Orthorhombic Ga2Al2P3Sb from first principles

Ga2Al2P3Sb was built from Ga2Al2As3Sb (Amm2; itself made from GaAs by substitution) by replacing As by P.

Method
We optimised the atoms and lattice with plane-wave r2SCAN in our DFT code, keeping the symmetry. We then ran the hybrid HSE06 (VASP) on the result.

Computing times, on virtual CPUs of a shared AMD EPYC server
Method | k-points | One run
r2SCAN (our DFT code) | 9×6×6 | 1.8 min on 1 CPU
r2SCAN (VASP) | 9×6×6 | not given
MVS (VASP) | 9×6×6 | not given
r2SCAN+rVV10 (VASP) | 9×6×6 | not given
DD-PBE0 (VASP) | 5×3×3 | not given
HSE06 (VASP) | 5×3×3 | not given
One run is the wall time to compute the 8-atom cell from scratch, at fixed geometry with those k-points, plus any analysis of its bands, orbitals and charges, which differs between methods. One run of DD-PBE0 (VASP) leaves out the run for its permittivity.

Spin-orbit coupling is left out of the properties listed below, though the crystal holds Sb. The formation energy's elemental references include orthorhombic P. For the thermal conductivity, force constants were fitted to randomly displaced supercells, with k-meshes of their own, for the phonons' Boltzmann equation with three-phonon, four-phonon and isotope scattering. The crystal is perfect, ordered and at its 0 K volume, and conduction and scattering by electrons are left out. With r2SCAN or PBEsol, half of about 90 measured crystals came within a fifth and nine in ten within a factor of 2, not counting the softest and most anharmonic, for which no value is given. A random alloy can conduct several times less than an ordered one, and tens of times less if its masses differ widely. A learned potential lacks long-range dipole forces, and is typically 10 to 25% from DFT.

Properties
Band gap (eV): r2SCAN gives 0.55, HSE06 gives 0.92
Formation energy (eV/atom): r2SCAN gives −0.468
Volume per atom (Å³): r2SCAN gives 22.44
Mean lattice thermal conductivity at 300 K (W/(m K)): r2SCAN gives 27.3

In r2SCAN the gap is direct; the valence edge is mainly Sb p and Ga p; the conduction edge is mainly Ga s and P s. PBEsol+D3(BJ) in the program VASP disagrees on the band gap, giving 0.15 eV. PBEsol in our DFT code disagrees on the band gap, giving 0.16 eV.

Stability
At 0 K, r2SCAN finds no imaginary vibration at the zone centre.

Structure
Orthorhombic, Amm2 (No. 38), with a = 3.986 Å, b = 7.986 Å, c = 11.277 Å
Al 4d (0, 0.235, 0.2568)
Ga 2b (1/2, 0, 0.0008), 2b (1/2, 0, 0.4860)
P 2a (0, 0, 0.1250), 4e (1/2, 0.250, 0.3743)
Sb 2a (0, 0, 0.6260)